Relaxed structures: AlSCl

In AlSCl, every Cl atom was replaced by F, Br or I. Each began in the structure of AlSCl, and the atoms and the lattice relaxed within its symmetry.

AlSCl (P21/m), relaxed in r2SCAN+D3(BJ) (VASP):
{"group": "P2_1/m", "cell": {"a": 5.367, "b": 3.636, "c": 7.382, "beta": 90.52}, "sites": [["Al", "2e", 0.0274, 0.25, 0.838], ["Cl", "2e", 0.2667, 0.25, 0.6178], ["S", "2e", 0.2223, 0.25, 0.1196]]}

AlSCl (P21/m), relaxed in rev-vdW-DF2 (VASP):
{"group": "P2_1/m", "cell": {"a": 5.336, "b": 3.65, "c": 7.406, "beta": 90.76}, "sites": [["Al", "2e", 0.0266, 0.25, 0.8367], ["Cl", "2e", 0.2684, 0.25, 0.6156], ["S", "2e", 0.2275, 0.25, 0.1192]]}

AlSCl (P21/m), relaxed in LDA (GPAW):
{"group": "P2_1/m", "cell": {"a": 5.165, "b": 3.597, "c": 7.18, "beta": 91.32}, "sites": [["Al", "2e", 0.0245, 0.25, 0.8334], ["Cl", "2e", 0.2722, 0.25, 0.6082], ["S", "2e", 0.2364, 0.25, 0.1213]]}

AlSCl (P21/m), relaxed in HSE06+D3(BJ) (VASP):
{"group": "P2_1/m", "cell": {"a": 5.265, "b": 3.614, "c": 7.362, "beta": 90.74}, "sites": [["Al", "2e", 0.0263, 0.25, 0.8378], ["Cl", "2e", 0.2678, 0.25, 0.6172], ["S", "2e", 0.2283, 0.25, 0.1185]]}

AlSCl (P21/m), relaxed in PBEsol+D3 (SIESTA):
{"group": "P2_1/m", "cell": {"a": 5.173, "b": 3.599, "c": 7.198, "beta": 92.22}, "sites": [["Al", "2e", 0.0205, 0.25, 0.8317], ["Cl", "2e", 0.2698, 0.25, 0.6058], ["S", "2e", 0.2451, 0.25, 0.1207]]}

AlSF (P21/m), unstable to distortion according to a learned potential, relaxed in r2SCAN+D3(BJ) (VASP):
{"group": "P2_1/m", "cell": {"a": 4.933, "b": 3.609, "c": 6.405, "beta": 100.47}, "sites": [["Al", "2e", 0.0031, 0.25, 0.8123], ["F", "2e", 0.1948, 0.25, 0.6253], ["S", "2e", 0.2629, 0.25, 0.1531]]}

AlSF (P21/m), unstable to distortion according to a learned potential, relaxed in rev-vdW-DF2 (VASP):
{"group": "P2_1/m", "cell": {"a": 4.921, "b": 3.629, "c": 6.462, "beta": 99.33}, "sites": [["Al", "2e", 0.0065, 0.25, 0.812], ["F", "2e", 0.2022, 0.25, 0.6232], ["S", "2e", 0.2633, 0.25, 0.1502]]}

AlSF (P21/m), unstable to distortion according to a learned potential, relaxed in HSE06+D3(BJ) (VASP):
{"group": "P2_1/m", "cell": {"a": 4.865, "b": 3.596, "c": 6.409, "beta": 99.2}, "sites": [["Al", "2e", 0.0067, 0.25, 0.8127], ["F", "2e", 0.2013, 0.25, 0.6238], ["S", "2e", 0.2632, 0.25, 0.1497]]}

AlSBr (P21/m), relaxed in r2SCAN+D3(BJ) (VASP):
{"group": "P2_1/m", "cell": {"a": 5.567, "b": 3.682, "c": 7.75, "beta": 91.14}, "sites": [["Al", "2e", 0.0263, 0.25, 0.8463], ["Br", "2e", 0.2738, 0.25, 0.6228], ["S", "2e", 0.2125, 0.25, 0.1163]]}

AlSBr (P21/m), relaxed in rev-vdW-DF2 (VASP):
{"group": "P2_1/m", "cell": {"a": 5.523, "b": 3.696, "c": 7.779, "beta": 91.4}, "sites": [["Al", "2e", 0.0251, 0.25, 0.845], ["Br", "2e", 0.2753, 0.25, 0.6201], ["S", "2e", 0.2186, 0.25, 0.1156]]}

AlSBr (P21/m), relaxed in HSE06+D3(BJ) (VASP):
{"group": "P2_1/m", "cell": {"a": 5.375, "b": 3.655, "c": 7.761, "beta": 91.25}, "sites": [["Al", "2e", 0.0233, 0.25, 0.8466], ["Br", "2e", 0.2739, 0.25, 0.6218], ["S", "2e", 0.2237, 0.25, 0.113]]}

AlSI (P21/m), relaxed in r2SCAN+D3(BJ) (VASP):
{"group": "P2_1/m", "cell": {"a": 4.988, "b": 3.831, "c": 9.514, "beta": 91.05}, "sites": [["Al", "2e", 0.0154, 0.75, 0.1277], ["I", "2e", 0.2738, 0.75, 0.3505], ["S", "2e", 0.2338, 0.75, 0.9159]]}

AlSI (P21/m), relaxed in rev-vdW-DF2 (VASP):
{"group": "P2_1/m", "cell": {"a": 4.876, "b": 3.85, "c": 9.533, "beta": 90.49}, "sites": [["Al", "2e", 0.0145, 0.75, 0.1294], ["I", "2e", 0.2772, 0.75, 0.3537], ["S", "2e", 0.2427, 0.75, 0.9157]]}

AlSI (P21/m), relaxed in LDA (GPAW):
{"group": "P2_1/m", "cell": {"a": 4.669, "b": 3.805, "c": 9.353, "beta": 90.32}, "sites": [["Al", "2e", 0.0135, 0.75, 0.1309], ["I", "2e", 0.287, 0.75, 0.3569], ["S", "2e", 0.2514, 0.75, 0.9149]]}

AlSI (P21/m), relaxed in HSE06+D3(BJ) (VASP):
{"group": "P2_1/m", "cell": {"a": 4.733, "b": 3.805, "c": 9.389, "beta": 90.15}, "sites": [["Al", "2e", 0.0129, 0.25, 0.8704], ["I", "2e", 0.2764, 0.25, 0.6458], ["S", "2e", 0.2471, 0.25, 0.0856]]}

AlSI (P21/m), relaxed in PBEsol+D3 (SIESTA) (doubtful: it relaxed to a cell whose proportions differ from the given one's by over 8%):
{"group": "P2_1/m", "cell": {"a": 4.46, "b": 3.858, "c": 9.629, "beta": 91.05}, "sites": [["Al", "2e", 0.0129, 0.25, 0.8706], ["I", "2e", 0.2786, 0.25, 0.646], ["S", "2e", 0.2646, 0.25, 0.0856]]}

AlSBr (P21/m), held on the lattice of AlSCl, relaxed in r2SCAN+D3(BJ) (VASP):
{"group": "P2_1/m", "cell": {"a": 5.364, "b": 3.637, "c": 7.384, "beta": 90.53}, "sites": [["Al", "2e", 0.0162, 0.25, 0.8399], ["Br", "2e", 0.2753, 0.25, 0.6066], ["S", "2e", 0.23, 0.25, 0.1133]]}

AlSBr (P21/m), held on the lattice of AlSCl, relaxed in rev-vdW-DF2 (VASP):
{"group": "P2_1/m", "cell": {"a": 5.336, "b": 3.65, "c": 7.406, "beta": 90.78}, "sites": [["Al", "2e", 0.0144, 0.25, 0.8384], ["Br", "2e", 0.2765, 0.25, 0.6042], ["S", "2e", 0.2359, 0.25, 0.1123]]}

AlSBr (P21/m), held on the lattice of AlSCl, relaxed in HSE06+D3(BJ) (VASP):
{"group": "P2_1/m", "cell": {"a": 5.266, "b": 3.614, "c": 7.36, "beta": 90.77}, "sites": [["Al", "2e", 0.0145, 0.25, 0.8395], ["Br", "2e", 0.2759, 0.25, 0.6059], ["S", "2e", 0.2361, 0.25, 0.1121]]}
